Relaxed structures: TiPtS2Se2

In TiPtS2Se2, every Ti atom was replaced by V, Zr, Sn or Hf. Each began in the structure of TiPtS2Se2, and the atoms and the lattice relaxed within its symmetry.

TiPtS2Se2 (P3m1), relaxed in LDA (VASP):
{"group": "P3m1", "cell": {"a": 3.529, "c": 10.518}, "sites": [["Pt", "1a", 0, 0, 0.4907], ["S", "1b", "1/3", "2/3", 0.1358], ["S", "1c", "2/3", "1/3", 0.3738], ["Se", "1b", "1/3", "2/3", 0.621], ["Se", "1c", "2/3", "1/3", 0.8659], ["Ti", "1a", 0, 0, 0.0128]]}

VPtS2Se2 (P3m1), spin-polarized, unstable to distortion according to a learned potential, relaxed in r2SCAN+D3(BJ) (our DFT code):
{"group": "P3m1", "cell": {"a": 3.519, "c": 11.005}, "sites": [["Pt", "1a", 0, 0, 0.4879], ["S", "1b", "1/3", "2/3", 0.13], ["S", "1c", "2/3", "1/3", 0.3735], ["Se", "1b", "1/3", "2/3", 0.615], ["Se", "1c", "2/3", "1/3", 0.8773], ["V", "1a", 0, 0, 0.0164]]}

VPtS2Se2 (P3m1), spin-polarized, unstable to distortion according to a learned potential, relaxed in rVV10 (our DFT code):
{"group": "P3m1", "cell": {"a": 3.584, "c": 11.024}, "sites": [["Pt", "1a", 0, 0, 0.4882], ["S", "1b", "1/3", "2/3", 0.1297], ["S", "1c", "2/3", "1/3", 0.3718], ["Se", "1b", "1/3", "2/3", 0.618], ["Se", "1c", "2/3", "1/3", 0.8758], ["V", "1a", 0, 0, 0.0166]]}

VPtS2Se2 (P3m1), spin-polarized, unstable to distortion according to a learned potential, relaxed in LDA (VASP):
{"group": "P3m1", "cell": {"a": 3.481, "c": 10.386}, "sites": [["Pt", "1a", 0, 0, 0.4886], ["S", "1b", "1/3", "2/3", 0.1349], ["S", "1c", "2/3", "1/3", 0.3676], ["Se", "1b", "1/3", "2/3", 0.624], ["Se", "1c", "2/3", "1/3", 0.8703], ["V", "1a", 0, 0, 0.0146]]}

ZrPtS2Se2 (P3m1), relaxed in r2SCAN+D3(BJ) (our DFT code):
{"group": "P3m1", "cell": {"a": 3.67, "c": 11.324}, "sites": [["Pt", "1a", 0, 0, 0.4911], ["S", "1b", "1/3", "2/3", 0.137], ["S", "1c", "2/3", "1/3", 0.3863], ["Se", "1b", "1/3", "2/3", 0.6063], ["Se", "1c", "2/3", "1/3", 0.8669], ["Zr", "1a", 0, 0, 0.0124]]}

ZrPtS2Se2 (P3m1), relaxed in rVV10 (our DFT code):
{"group": "P3m1", "cell": {"a": 3.729, "c": 11.297}, "sites": [["Pt", "1a", 0, 0, 0.4909], ["S", "1b", "1/3", "2/3", 0.1381], ["S", "1c", "2/3", "1/3", 0.3835], ["Se", "1b", "1/3", "2/3", 0.6096], ["Se", "1c", "2/3", "1/3", 0.8647], ["Zr", "1a", 0, 0, 0.0132]]}

ZrPtS2Se2 (P3m1), relaxed in LDA (VASP):
{"group": "P3m1", "cell": {"a": 3.632, "c": 10.731}, "sites": [["Pt", "1a", 0, 0, 0.4921], ["S", "1b", "1/3", "2/3", 0.143], ["S", "1c", "2/3", "1/3", 0.3829], ["Se", "1b", "1/3", "2/3", 0.6135], ["Se", "1c", "2/3", "1/3", 0.8572], ["Zr", "1a", 0, 0, 0.0113]]}

SnPtS2Se2 (P3m1), relaxed in r2SCAN+D3(BJ) (our DFT code):
{"group": "P3m1", "cell": {"a": 3.683, "c": 11.375}, "sites": [["Pt", "1a", 0, 0, 0.4882], ["S", "1b", "1/3", "2/3", 0.141], ["S", "1c", "2/3", "1/3", 0.3846], ["Se", "1b", "1/3", "2/3", 0.6025], ["Se", "1c", "2/3", "1/3", 0.8706], ["Sn", "1a", 0, 0, 0.0131]]}

SnPtS2Se2 (P3m1), relaxed in rVV10 (our DFT code):
{"group": "P3m1", "cell": {"a": 3.777, "c": 11.061}, "sites": [["Pt", "1a", 0, 0, 0.4876], ["S", "1b", "1/3", "2/3", 0.1478], ["S", "1c", "2/3", "1/3", 0.3802], ["Se", "1b", "1/3", "2/3", 0.6068], ["Se", "1c", "2/3", "1/3", 0.8636], ["Sn", "1a", 0, 0, 0.0139]]}

SnPtS2Se2 (P3m1), relaxed in LDA (VASP) (doubtful: it relaxed to a cell whose proportions differ from the given one's by over 8%):
{"group": "P3m1", "cell": {"a": 3.69, "c": 10.455}, "sites": [["Pt", "1a", 0, 0, 0.4856], ["S", "1b", "1/3", "2/3", 0.1544], ["S", "1c", "2/3", "1/3", 0.3767], ["Se", "1b", "1/3", "2/3", 0.6076], ["Se", "1c", "2/3", "1/3", 0.8601], ["Sn", "1a", 0, 0, 0.0155]]}

HfPtS2Se2 (P3m1), relaxed in r2SCAN+D3(BJ) (our DFT code):
{"group": "P3m1", "cell": {"a": 3.652, "c": 11.417}, "sites": [["Hf", "1a", 0, 0, 0.0125], ["Pt", "1a", 0, 0, 0.4907], ["S", "1b", "1/3", "2/3", 0.1347], ["S", "1c", "2/3", "1/3", 0.3861], ["Se", "1b", "1/3", "2/3", 0.606], ["Se", "1c", "2/3", "1/3", 0.8701]]}

HfPtS2Se2 (P3m1), relaxed in rVV10 (our DFT code):
{"group": "P3m1", "cell": {"a": 3.714, "c": 11.37}, "sites": [["Hf", "1a", 0, 0, 0.0132], ["Pt", "1a", 0, 0, 0.4905], ["S", "1b", "1/3", "2/3", 0.1363], ["S", "1c", "2/3", "1/3", 0.3831], ["Se", "1b", "1/3", "2/3", 0.6092], ["Se", "1c", "2/3", "1/3", 0.8676]]}

HfPtS2Se2 (P3m1), relaxed in LDA (VASP):
{"group": "P3m1", "cell": {"a": 3.615, "c": 10.869}, "sites": [["Hf", "1a", 0, 0, 0.0118], ["Pt", "1a", 0, 0, 0.4914], ["S", "1b", "1/3", "2/3", 0.1397], ["S", "1c", "2/3", "1/3", 0.3828], ["Se", "1b", "1/3", "2/3", 0.6122], ["Se", "1c", "2/3", "1/3", 0.8621]]}

ZrPtS2Se2 (P3m1), held on the lattice of TiPtS2Se2, relaxed in r2SCAN+D3(BJ) (our DFT code):
{"group": "P3m1", "cell": {"a": 3.556, "c": 11.284}, "sites": [["Pt", "1a", 0, 0, 0.4901], ["S", "1b", "1/3", "2/3", 0.1423], ["S", "1c", "2/3", "1/3", 0.3806], ["Se", "1b", "1/3", "2/3", 0.6112], ["Se", "1c", "2/3", "1/3", 0.8632], ["Zr", "1a", 0, 0, 0.0127]]}

ZrPtS2Se2 (P3m1), held on the lattice of TiPtS2Se2, relaxed in rVV10 (our DFT code):
{"group": "P3m1", "cell": {"a": 3.621, "c": 11.205}, "sites": [["Pt", "1a", 0, 0, 0.49], ["S", "1b", "1/3", "2/3", 0.1438], ["S", "1c", "2/3", "1/3", 0.3779], ["Se", "1b", "1/3", "2/3", 0.6145], ["Se", "1c", "2/3", "1/3", 0.8606], ["Zr", "1a", 0, 0, 0.0133]]}

ZrPtS2Se2 (P3m1), held on the lattice of TiPtS2Se2, relaxed in LDA (VASP):
{"group": "P3m1", "cell": {"a": 3.529, "c": 10.518}, "sites": [["Pt", "1a", 0, 0, 0.4905], ["S", "1b", "1/3", "2/3", 0.1516], ["S", "1c", "2/3", "1/3", 0.3749], ["Se", "1b", "1/3", "2/3", 0.6196], ["Se", "1c", "2/3", "1/3", 0.8516], ["Zr", "1a", 0, 0, 0.0118]]}
